Relaxed structures: K2HgCl4

In K2HgCl4, a fraction x of the Cl atoms was replaced by Br. Every composition used one cell of 7 atoms with 4 of these sites, and the atoms and the lattice relaxed.

K2HgBrCl3 (Cm), relaxed in PBEsol (our DFT code):
{"group": "Cm", "cell": {"a": 13.966, "b": 4.221, "c": 8.116, "beta": 120.15}, "sites": [["Br", "2a", 0.4622, 0.5, 0.6648], ["Cl", "2a", 0.0333, 0, 0.333], ["Cl", "2a", 0.1596, 0.5, 0.0966], ["Cl", "2a", 0.34, 0, 0.9095], ["Hg", "2a", 0.0018, 0, 0.0082], ["K", "2a", 0.161, 0.5, 0.7004], ["K", "2a", 0.342, 0, 0.2877]]}

K2HgBr2Cl2 (C2/m), relaxed in PBEsol (our DFT code):
{"group": "C2/m", "cell": {"a": 14.726, "b": 4.248, "c": 7.98, "beta": 120.38}, "sites": [["Br", "4i", 0.161, 0.5, 0.1143], ["Cl", "4i", 0.0234, 0, 0.3285], ["Hg", "2a", 0, 0, 0], ["K", "4i", 0.1473, 0.5, 0.6838]]}

K2HgBr2Cl2 (C2/m), relaxed in LDA (CP2K):
{"group": "C2/m", "cell": {"a": 14.165, "b": 4.141, "c": 7.953, "beta": 119.82}, "sites": [["Br", "4i", 0.1622, 0.5, 0.1019], ["Cl", "4i", 0.0288, 0, 0.3357], ["Hg", "2a", 0, 0, 0], ["K", "4i", 0.1446, 0.5, 0.6772]]}

K2HgBr3Cl (Cm), relaxed in PBEsol (our DFT code):
{"group": "Cm", "cell": {"a": 14.716, "b": 4.308, "c": 8.178, "beta": 120.4}, "sites": [["Br", "2a", 0.0281, 0, 0.3308], ["Br", "2a", 0.1607, 0.5, 0.1041], ["Br", "2a", 0.3398, 0, 0.8872], ["Cl", "2a", 0.4751, 0.5, 0.6705], ["Hg", "2a", 0.4984, 0.5, 0.9918], ["K", "2a", 0.1503, 0.5, 0.6993], ["K", "2a", 0.3476, 0, 0.3163]]}

K2HgBr3Cl (Cm), relaxed in LDA (CP2K) (doubtful: it relaxed to a cell whose proportions differ from the given one's by over 8%):
{"group": "Cm", "cell": {"a": 13.646, "b": 4.19, "c": 8.254, "beta": 118.88}, "sites": [["Br", "2a", 0.1609, 0.5, 0.0852], ["Br", "2a", 0.3384, 0, 0.9211], ["Br", "2a", 0.4578, 0.5, 0.6589], ["Cl", "2a", 0.0368, 0, 0.3404], ["Hg", "2a", 0.0016, 0, 0.009], ["K", "2a", 0.1513, 0.5, 0.6702], ["K", "2a", 0.3532, 0, 0.3153]]}

K2HgBr4 (C2/m), unstable to distortion according to a learned potential, relaxed in r2SCAN (our DFT code):
{"group": "C2/m", "cell": {"a": 14.905, "b": 4.416, "c": 8.443, "beta": 120.59}, "sites": [["Br", "4i", 0.0327, 0, 0.3317], ["Br", "4i", 0.1619, 0.5, 0.102], ["Hg", "2a", 0, 0, 0], ["K", "4i", 0.1542, 0.5, 0.7012]]}

K2HgBr4 (C2/m), unstable to distortion according to a learned potential, relaxed in PBEsol (our DFT code):
{"group": "C2/m", "cell": {"a": 14.688, "b": 4.365, "c": 8.358, "beta": 120.27}, "sites": [["Br", "4i", 0.0311, 0, 0.3333], ["Br", "4i", 0.1595, 0.5, 0.0997], ["Hg", "2a", 0, 0, 0], ["K", "4i", 0.1551, 0.5, 0.7011]]}
